Relaxed structures: V5W2Cr

In V5W2Cr, one Cr atom in 4 was replaced by Ni, Cu or Mo. All runs used one cell of 32 atoms, in which the atoms and the lattice relaxed.

V5W2Cr (I4/mmm), relaxed in HSE06:
{"group": "I4/mmm", "cell": {"a": 4.244, "c": 11.926}, "sites": [["Cr", "2b", 0, 0, 0.5], ["V", "2a", 0, 0, 0], ["V", "8g", 0, 0.5, 0.1193], ["W", "4e", 0, 0, 0.2468]]}

Ni substituting for Cr in V5W2Cr (I4/mmm), 1 in 4, relaxed in r2SCAN:
{"group": "I4/mmm", "cell": {"a": 6.032, "c": 23.9}, "sites": [["Cr", "2b", 0, 0, 0.5], ["Cr", "4d", 0, 0.5, 0.25], ["Ni", "2a", 0, 0, 0], ["V", "4c", 0, 0.5, 0], ["V", "4e", 0, 0, 0.2498], ["V", "16m", 0.2464, 0.2464, 0.4393], ["V", "16m", 0.2492, 0.2492, 0.1896], ["W", "4e", 0, 0, 0.1245], ["W", "4e", 0, 0, 0.3731], ["W", "8g", 0, 0.5, 0.124]]}

Ni substituting for Cr in V5W2Cr (I4/mmm), 1 in 4, relaxed in PBEsol:
{"group": "I4/mmm", "cell": {"a": 5.992, "c": 23.767}, "sites": [["Cr", "2b", 0, 0, 0.5], ["Cr", "4d", 0, 0.5, 0.25], ["Ni", "2a", 0, 0, 0], ["V", "4c", 0, 0.5, 0], ["V", "4e", 0, 0, 0.2497], ["V", "16m", 0.2464, 0.2464, 0.4394], ["V", "16m", 0.2492, 0.2492, 0.1896], ["W", "4e", 0, 0, 0.1244], ["W", "4e", 0, 0, 0.3733], ["W", "8g", 0, 0.5, 0.1242]]}

Ni substituting for Cr in V5W2Cr (I4/mmm), 1 in 4, relaxed in HSE06:
{"group": "I4/mmm", "cell": {"a": 6.015, "c": 23.745}, "sites": [["Cr", "2b", 0, 0, 0.5], ["Cr", "4d", 0, 0.5, 0.25], ["Ni", "2a", 0, 0, 0], ["V", "4c", 0, 0.5, 0], ["V", "4e", 0, 0, 0.2494], ["V", "16m", 0.2457, 0.2457, 0.4394], ["V", "16m", 0.249, 0.249, 0.1902], ["W", "4e", 0, 0, 0.1251], ["W", "4e", 0, 0, 0.372], ["W", "8g", 0, 0.5, 0.1232]]}

Cu substituting for Cr in V5W2Cr (I4/mmm), 1 in 4, relaxed in r2SCAN:
{"group": "I4/mmm", "cell": {"a": 6.039, "c": 23.936}, "sites": [["Cr", "2b", 0, 0, 0.5], ["Cr", "4d", 0, 0.5, 0.25], ["Cu", "2a", 0, 0, 0], ["V", "4c", 0, 0.5, 0], ["V", "4e", 0, 0, 0.2496], ["V", "16m", 0.2445, 0.2445, 0.439], ["V", "16m", 0.249, 0.249, 0.1897], ["W", "4e", 0, 0, 0.1244], ["W", "4e", 0, 0, 0.3725], ["W", "8g", 0, 0.5, 0.1241]]}

Cu substituting for Cr in V5W2Cr (I4/mmm), 1 in 4, relaxed in PBEsol:
{"group": "I4/mmm", "cell": {"a": 5.998, "c": 23.799}, "sites": [["Cr", "2b", 0, 0, 0.5], ["Cr", "4d", 0, 0.5, 0.25], ["Cu", "2a", 0, 0, 0], ["V", "4c", 0, 0.5, 0], ["V", "4e", 0, 0, 0.2495], ["V", "16m", 0.2446, 0.2446, 0.4391], ["V", "16m", 0.249, 0.249, 0.1897], ["W", "4e", 0, 0, 0.1242], ["W", "4e", 0, 0, 0.3727], ["W", "8g", 0, 0.5, 0.1243]]}

Cu substituting for Cr in V5W2Cr (I4/mmm), 1 in 4, relaxed in HSE06:
{"group": "I4/mmm", "cell": {"a": 6.024, "c": 23.78}, "sites": [["Cr", "2b", 0, 0, 0.5], ["Cr", "4d", 0, 0.5, 0.25], ["Cu", "2a", 0, 0, 0], ["V", "4c", 0, 0.5, 0], ["V", "4e", 0, 0, 0.2493], ["V", "16m", 0.2435, 0.2435, 0.4391], ["V", "16m", 0.2488, 0.2488, 0.1903], ["W", "4e", 0, 0, 0.125], ["W", "4e", 0, 0, 0.3711], ["W", "8g", 0, 0.5, 0.1234]]}

Mo substituting for Cr in V5W2Cr (I4/mmm), 1 in 4, relaxed in r2SCAN:
{"group": "I4/mmm", "cell": {"a": 6.043, "c": 24.073}, "sites": [["Cr", "2b", 0, 0, 0.5], ["Cr", "4d", 0, 0.5, 0.25], ["Mo", "2a", 0, 0, 0], ["V", "4c", 0, 0.5, 0], ["V", "4e", 0, 0, 0.2502], ["V", "16m", 0.2473, 0.2473, 0.4387], ["V", "16m", 0.2498, 0.2498, 0.3098], ["W", "4e", 0, 0, 0.1271], ["W", "4e", 0, 0, 0.3738], ["W", "8g", 0, 0.5, 0.1248]]}

Mo substituting for Cr in V5W2Cr (I4/mmm), 1 in 4, relaxed in PBEsol:
{"group": "I4/mmm", "cell": {"a": 6.004, "c": 23.919}, "sites": [["Cr", "2b", 0, 0, 0.5], ["Cr", "4d", 0, 0.5, 0.25], ["Mo", "2a", 0, 0, 0], ["V", "4c", 0, 0.5, 0], ["V", "4e", 0, 0, 0.2501], ["V", "16m", 0.2474, 0.2474, 0.4388], ["V", "16m", 0.2498, 0.2498, 0.3099], ["W", "4e", 0, 0, 0.1268], ["W", "4e", 0, 0, 0.374], ["W", "8g", 0, 0.5, 0.125]]}

Mo substituting for Cr in V5W2Cr (I4/mmm), 1 in 4, relaxed in HSE06:
{"group": "I4/mmm", "cell": {"a": 6.022, "c": 23.928}, "sites": [["Cr", "2b", 0, 0, 0.5], ["Cr", "4d", 0, 0.5, 0.25], ["Mo", "2a", 0, 0, 0], ["V", "4c", 0, 0.5, 0], ["V", "4e", 0, 0, 0.2502], ["V", "16m", 0.2467, 0.2467, 0.4391], ["V", "16m", 0.2499, 0.2499, 0.3093], ["W", "4e", 0, 0, 0.1279], ["W", "4e", 0, 0, 0.3731], ["W", "8g", 0, 0.5, 0.1239]]}
